Relaxed structures: MgCd3Zn2Se6

Biaxial strain was applied to MgCd3Zn2Se6 in the (11-20) plane. Positive strain is tensile. Indices refer to the conventional cell of the ordered crystal (P3m1). The atoms and the rest of the lattice relaxed, so that the only stress is the imposed one.

MgCd3Zn2Se6 (P3m1), +0.8% biaxial strain in the (11-20) plane, relaxed in HSE06:
{"group": "Cm", "cell": {"a": 7.353, "b": 4.179, "c": 20.941, "beta": 90.0}, "sites": [["Cd", "2a", 0.1666, 0.5, 0.3302], ["Cd", "2a", 0.3332, 0, 0.1549], ["Cd", "2a", 0.3332, 0, 0.5053], ["Mg", "2a", 0.1668, 0.5, 0.6773], ["Se", "2a", 0.1642, 0.5, 0.2031], ["Se", "2a", 0.1642, 0.5, 0.5536], ["Se", "2a", 0.1648, 0.5, 0.8725], ["Se", "2a", 0.3355, 0, 0.0275], ["Se", "2a", 0.3356, 0, 0.7179], ["Se", "2a", 0.3357, 0, 0.3782], ["Zn", "2a", 0.1677, 0.5, 0.9912], ["Zn", "2a", 0.3326, 0, 0.8363]]}

MgCd3Zn2Se6 (P3m1), +0.8% biaxial strain in the (11-20) plane, relaxed in PBEsol:
{"group": "Cm", "cell": {"a": 7.274, "b": 4.132, "c": 20.79, "beta": 90.0}, "sites": [["Cd", "2a", 0.1669, 0.5, 0.3294], ["Cd", "2a", 0.333, 0, 0.1541], ["Cd", "2a", 0.3331, 0, 0.5043], ["Mg", "2a", 0.167, 0.5, 0.6775], ["Se", "2a", 0.1639, 0.5, 0.2029], ["Se", "2a", 0.1639, 0.5, 0.5532], ["Se", "2a", 0.1644, 0.5, 0.8732], ["Se", "2a", 0.3357, 0, 0.0271], ["Se", "2a", 0.3359, 0, 0.7196], ["Se", "2a", 0.3361, 0, 0.3779], ["Zn", "2a", 0.1677, 0.5, 0.9915], ["Zn", "2a", 0.3324, 0, 0.8375]]}

MgCd3Zn2Se6 (P3m1), +0.8% biaxial strain in the (11-20) plane, relaxed in r2SCAN:
{"group": "Cm", "cell": {"a": 7.321, "b": 4.159, "c": 20.936, "beta": 90.0}, "sites": [["Cd", "2a", 0.1669, 0.5, 0.3297], ["Cd", "2a", 0.333, 0, 0.1539], ["Cd", "2a", 0.3331, 0, 0.5051], ["Mg", "2a", 0.1668, 0.5, 0.6779], ["Se", "2a", 0.1639, 0.5, 0.2029], ["Se", "2a", 0.164, 0.5, 0.5544], ["Se", "2a", 0.1646, 0.5, 0.8727], ["Se", "2a", 0.3357, 0, 0.0267], ["Se", "2a", 0.3357, 0, 0.719], ["Se", "2a", 0.336, 0, 0.3785], ["Zn", "2a", 0.1678, 0.5, 0.9908], ["Zn", "2a", 0.3325, 0, 0.8367]]}

MgCd3Zn2Se6 (P3m1), +1.6% biaxial strain in the (11-20) plane, relaxed in HSE06:
{"group": "Cm", "cell": {"a": 7.412, "b": 4.149, "c": 21.107, "beta": 90.0}, "sites": [["Cd", "2a", 0.1664, 0.5, 0.33], ["Cd", "2a", 0.3332, 0, 0.1548], ["Cd", "2a", 0.3333, 0, 0.505], ["Mg", "2a", 0.1668, 0.5, 0.6771], ["Se", "2a", 0.162, 0.5, 0.2033], ["Se", "2a", 0.1621, 0.5, 0.5537], ["Se", "2a", 0.1631, 0.5, 0.8728], ["Se", "2a", 0.3374, 0, 0.0277], ["Se", "2a", 0.3375, 0, 0.7182], ["Se", "2a", 0.3376, 0, 0.3784], ["Zn", "2a", 0.1687, 0.5, 0.991], ["Zn", "2a", 0.332, 0, 0.8362]]}

MgCd3Zn2Se6 (P3m1), +1.6% biaxial strain in the (11-20) plane, relaxed in PBEsol:
{"group": "Cm", "cell": {"a": 7.331, "b": 4.1, "c": 20.955, "beta": 90.0}, "sites": [["Cd", "2a", 0.1668, 0.5, 0.3291], ["Cd", "2a", 0.333, 0, 0.154], ["Cd", "2a", 0.3331, 0, 0.504], ["Mg", "2a", 0.1671, 0.5, 0.6773], ["Se", "2a", 0.1615, 0.5, 0.2031], ["Se", "2a", 0.1616, 0.5, 0.5533], ["Se", "2a", 0.1625, 0.5, 0.8735], ["Se", "2a", 0.3378, 0, 0.0274], ["Se", "2a", 0.3381, 0, 0.72], ["Se", "2a", 0.3383, 0, 0.378], ["Zn", "2a", 0.1686, 0.5, 0.9913], ["Zn", "2a", 0.3317, 0, 0.8373]]}

MgCd3Zn2Se6 (P3m1), +1.6% biaxial strain in the (11-20) plane, relaxed in r2SCAN:
{"group": "Cm", "cell": {"a": 7.379, "b": 4.128, "c": 21.102, "beta": 90.0}, "sites": [["Cd", "2a", 0.1667, 0.5, 0.3294], ["Cd", "2a", 0.333, 0, 0.1537], ["Cd", "2a", 0.3332, 0, 0.5049], ["Mg", "2a", 0.1668, 0.5, 0.6777], ["Se", "2a", 0.1616, 0.5, 0.2031], ["Se", "2a", 0.1618, 0.5, 0.5545], ["Se", "2a", 0.1629, 0.5, 0.873], ["Se", "2a", 0.3377, 0, 0.0269], ["Se", "2a", 0.3377, 0, 0.7193], ["Se", "2a", 0.3381, 0, 0.3786], ["Zn", "2a", 0.1688, 0.5, 0.9905], ["Zn", "2a", 0.3318, 0, 0.8365]]}

MgCd3Zn2Se6 (P3m1), +2.4% biaxial strain in the (11-20) plane, relaxed in HSE06:
{"group": "Cm", "cell": {"a": 7.47, "b": 4.121, "c": 21.274, "beta": 90.0}, "sites": [["Cd", "2a", 0.166, 0.5, 0.3298], ["Cd", "2a", 0.3333, 0, 0.1547], ["Cd", "2a", 0.3335, 0, 0.5047], ["Mg", "2a", 0.1667, 0.5, 0.6769], ["Se", "2a", 0.1601, 0.5, 0.2035], ["Se", "2a", 0.1603, 0.5, 0.5538], ["Se", "2a", 0.1618, 0.5, 0.873], ["Se", "2a", 0.339, 0, 0.7185], ["Se", "2a", 0.3391, 0, 0.028], ["Se", "2a", 0.3392, 0, 0.3785], ["Zn", "2a", 0.1697, 0.5, 0.9909], ["Zn", "2a", 0.3314, 0, 0.836]]}

MgCd3Zn2Se6 (P3m1), +2.4% biaxial strain in the (11-20) plane, relaxed in PBEsol:
{"group": "Cm", "cell": {"a": 7.389, "b": 4.071, "c": 21.12, "beta": 90.0}, "sites": [["Cd", "2a", 0.1665, 0.5, 0.3289], ["Cd", "2a", 0.3331, 0, 0.1538], ["Cd", "2a", 0.3333, 0, 0.5037], ["Mg", "2a", 0.167, 0.5, 0.677], ["Se", "2a", 0.1595, 0.5, 0.2033], ["Se", "2a", 0.1597, 0.5, 0.5533], ["Se", "2a", 0.1609, 0.5, 0.8738], ["Se", "2a", 0.3396, 0, 0.0277], ["Se", "2a", 0.3399, 0, 0.7203], ["Se", "2a", 0.3401, 0, 0.3781], ["Zn", "2a", 0.1695, 0.5, 0.9911], ["Zn", "2a", 0.331, 0, 0.8371]]}

MgCd3Zn2Se6 (P3m1), +2.4% biaxial strain in the (11-20) plane, relaxed in r2SCAN:
{"group": "Cm", "cell": {"a": 7.437, "b": 4.1, "c": 21.268, "beta": 90.0}, "sites": [["Cd", "2a", 0.1663, 0.5, 0.3292], ["Cd", "2a", 0.3331, 0, 0.1536], ["Cd", "2a", 0.3335, 0, 0.5046], ["Mg", "2a", 0.1667, 0.5, 0.6775], ["Se", "2a", 0.1596, 0.5, 0.2033], ["Se", "2a", 0.1599, 0.5, 0.5546], ["Se", "2a", 0.1614, 0.5, 0.8732], ["Se", "2a", 0.3393, 0, 0.7196], ["Se", "2a", 0.3394, 0, 0.0272], ["Se", "2a", 0.3399, 0, 0.3788], ["Zn", "2a", 0.1698, 0.5, 0.9903], ["Zn", "2a", 0.3312, 0, 0.8364]]}

MgCd3Zn2Se6 (P3m1), +2.4% biaxial strain in the (11-20) plane, other dimensions held, relaxed in HSE06:
{"group": "Cm", "cell": {"a": 7.47, "b": 4.212, "c": 21.274, "beta": 90.0}, "sites": [["Cd", "2a", 0.1665, 0.5, 0.3304], ["Cd", "2a", 0.3332, 0, 0.1554], ["Cd", "2a", 0.3334, 0, 0.5051], ["Mg", "2a", 0.1666, 0.5, 0.6771], ["Se", "2a", 0.1632, 0.5, 0.2033], ["Se", "2a", 0.1634, 0.5, 0.5532], ["Se", "2a", 0.1641, 0.5, 0.8727], ["Se", "2a", 0.3362, 0, 0.718], ["Se", "2a", 0.3363, 0, 0.0279], ["Se", "2a", 0.3365, 0, 0.3781], ["Zn", "2a", 0.1686, 0.5, 0.9911], ["Zn", "2a", 0.3319, 0, 0.8361]]}

MgCd3Zn2Se6 (P3m1), +2.4% biaxial strain in the (11-20) plane, other dimensions held, relaxed in PBEsol:
{"group": "Cm", "cell": {"a": 7.389, "b": 4.166, "c": 21.12, "beta": 90.0}, "sites": [["Cd", "2a", 0.1665, 0.5, 0.3295], ["Cd", "2a", 0.3331, 0, 0.1546], ["Cd", "2a", 0.3333, 0, 0.5041], ["Mg", "2a", 0.1668, 0.5, 0.6772], ["Se", "2a", 0.163, 0.5, 0.203], ["Se", "2a", 0.1631, 0.5, 0.5527], ["Se", "2a", 0.1639, 0.5, 0.8735], ["Se", "2a", 0.3366, 0, 0.0277], ["Se", "2a", 0.3366, 0, 0.7197], ["Se", "2a", 0.3366, 0, 0.3777], ["Zn", "2a", 0.1685, 0.5, 0.9914], ["Zn", "2a", 0.332, 0, 0.8372]]}

MgCd3Zn2Se6 (P3m1), +2.4% biaxial strain in the (11-20) plane, other dimensions held, relaxed in r2SCAN:
{"group": "Cm", "cell": {"a": 7.437, "b": 4.193, "c": 21.268, "beta": 90.0}, "sites": [["Cd", "2a", 0.1665, 0.5, 0.3298], ["Cd", "2a", 0.3331, 0, 0.1543], ["Cd", "2a", 0.3333, 0, 0.505], ["Mg", "2a", 0.1667, 0.5, 0.6777], ["Se", "2a", 0.163, 0.5, 0.203], ["Se", "2a", 0.1632, 0.5, 0.554], ["Se", "2a", 0.1641, 0.5, 0.8729], ["Se", "2a", 0.3363, 0, 0.7191], ["Se", "2a", 0.3365, 0, 0.0271], ["Se", "2a", 0.3366, 0, 0.3783], ["Zn", "2a", 0.1687, 0.5, 0.9906], ["Zn", "2a", 0.332, 0, 0.8364]]}
